Relaxed structures: Ta2MoGa

Films of Ta2MoGa with (110) faces were cut to different thicknesses. Each has the bulk's composition, and bare surfaces. The in-plane lattice was held at the bulk's, and all atoms relaxed.

Ta2MoGa (P4/mmm), relaxed in PBEsol:
{"group": "P4/mmm", "cell": {"a": 3.317, "c": 5.9}, "sites": [["Ga", "1d", 0.5, 0.5, 0.5], ["Mo", "1c", 0.5, 0.5, 0], ["Ta", "2g", 0, 0, 0.2485]]}

Ta2MoGa (P4/mmm), relaxed in r2SCAN+SOC:
{"group": "P4/mmm", "cell": {"a": 3.338, "c": 5.926}, "sites": [["Ga", "1d", 0.5, 0.5, 0.5], ["Mo", "1c", 0.5, 0.5, 0], ["Ta", "2g", 0, 0, 0.249]]}

The (110) surface of Ta2MoGa (P4/mmm), 4.7 Å film, relaxed in r2SCAN:
8
Lattice="5.9247 0 0 0 4.7234 0 0 0 15.3434" pbc="T T F"
Ga 2.962 0 6.063
Mo 0 0 6.473
Ta 1.503 2.362 6.764
Ta 4.422 2.362 6.764
Ta 1.503 0 8.579
Ta 4.422 0 8.579
Mo 0 2.362 8.87
Ga 2.962 2.362 9.281

The (110) surface of Ta2MoGa (P4/mmm), 4.7 Å film, relaxed in PBEsol:
8
Lattice="5.8999 0 0 0 4.6904 0 0 0 15.3434" pbc="T T F"
Ga 2.95 0 6.06
Mo 0 0 6.481
Ta 1.497 2.345 6.772
Ta 4.403 2.345 6.772
Ta 1.497 0 8.572
Ta 4.403 0 8.572
Mo 0 2.345 8.862
Ga 2.95 2.345 9.283

The (110) surface of Ta2MoGa (P4/mmm), 4.7 Å film, relaxed in r2SCAN+SOC:
8
Lattice="5.9257 0 0 0 4.7215 0 0 0 15.3434" pbc="T T F"
Ga 2.963 0 6.069
Mo 0 0 6.475
Ta 1.503 2.361 6.759
Ta 4.423 2.361 6.759
Ta 1.503 0 8.584
Ta 4.423 0 8.584
Mo 0 2.361 8.868
Ga 2.963 2.361 9.274

The (110) surface of Ta2MoGa (P4/mmm), 7.0 Å film, relaxed in r2SCAN:
12
Lattice="5.9247 0 0 0 4.7234 0 0 0 17.6867" pbc="T T F"
Ga 2.962 0 6.122
Mo 0 0 6.554
Ta 1.456 2.362 6.621
Ta 4.469 2.362 6.621
Ta 1.499 0 8.843
Ta 4.425 0 8.843
Mo 0 2.362 8.843
Ga 2.962 2.362 8.843
Mo 0 0 11.133
Ta 1.456 2.362 11.066
Ta 4.469 2.362 11.066
Ga 2.962 0 11.564

The (110) surface of Ta2MoGa (P4/mmm), 7.0 Å film, relaxed in PBEsol:
12
Lattice="5.8999 0 0 0 4.6904 0 0 0 17.6867" pbc="T T F"
Ga 2.95 0 6.125
Mo 0 0 6.572
Ta 1.449 2.345 6.636
Ta 4.451 2.345 6.636
Ta 1.493 0 8.843
Ta 4.407 0 8.843
Mo 0 2.345 8.843
Ga 2.95 2.345 8.843
Mo 0 0 11.115
Ta 1.449 2.345 11.05
Ta 4.451 2.345 11.05
Ga 2.95 0 11.561

The (110) surface of Ta2MoGa (P4/mmm), 7.0 Å film, relaxed in r2SCAN+SOC:
12
Lattice="5.9257 0 0 0 4.7215 0 0 0 17.6867" pbc="T T F"
Ga 2.963 0 6.131
Mo 0 0 6.554
Ta 1.46 2.361 6.62
Ta 4.466 2.361 6.62
Ta 1.499 0 8.843
Ta 4.427 0 8.843
Mo 0 2.361 8.843
Ga 2.963 2.361 8.843
Mo 0 0 11.133
Ta 1.46 2.361 11.067
Ta 4.466 2.361 11.067
Ga 2.963 0 11.556

The (110) surface of Ta2MoGa (P4/mmm), 9.4 Å film, relaxed in r2SCAN:
16
Lattice="5.9247 0 0 0 4.7234 0 0 0 20.0301" pbc="T T F"
Ga 2.962 0 6.094
Mo 0 0 6.533
Ta 1.471 2.362 6.657
Ta 4.454 2.362 6.657
Ta 1.481 0 8.754
Ta 4.443 0 8.754
Mo 0 2.362 8.873
Ga 2.962 2.362 8.935
Ga 2.962 0 11.095
Mo 0 0 11.157
Ta 1.481 2.362 11.276
Ta 4.443 2.362 11.276
Ta 1.471 0 13.373
Ta 4.454 0 13.373
Mo 0 2.362 13.497
Ga 2.962 2.362 13.936

The (110) surface of Ta2MoGa (P4/mmm), 9.4 Å film, relaxed in PBEsol:
16
Lattice="5.8999 0 0 0 4.6904 0 0 0 20.0301" pbc="T T F"
Ga 2.95 0 6.113
Mo 0 0 6.56
Ta 1.46 2.345 6.682
Ta 4.44 2.345 6.682
Ta 1.478 0 8.763
Ta 4.422 0 8.763
Mo 0 2.345 8.886
Ga 2.95 2.345 8.94
Mo 0 0 11.144
Ga 2.95 0 11.09
Ta 1.478 2.345 11.267
Ta 4.422 2.345 11.267
Ta 1.46 0 13.348
Ta 4.44 0 13.348
Mo 0 2.345 13.47
Ga 2.95 2.345 13.917

The (110) surface of Ta2MoGa (P4/mmm), 9.4 Å film, relaxed in r2SCAN+SOC:
16
Lattice="5.9257 0 0 0 4.7215 0 0 0 20.0301" pbc="T T F"
Ga 2.963 0 6.101
Mo 0 0 6.53
Ta 1.474 2.361 6.658
Ta 4.452 2.361 6.658
Ta 1.481 0 8.754
Ta 4.444 0 8.754
Mo 0 2.361 8.874
Ga 2.963 2.361 8.936
Ga 2.963 0 11.094
Mo 0 0 11.156
Ta 1.481 2.361 11.276
Ta 4.444 2.361 11.276
Ta 1.474 0 13.372
Ta 4.452 0 13.372
Mo 0 2.361 13.5
Ga 2.963 2.361 13.929
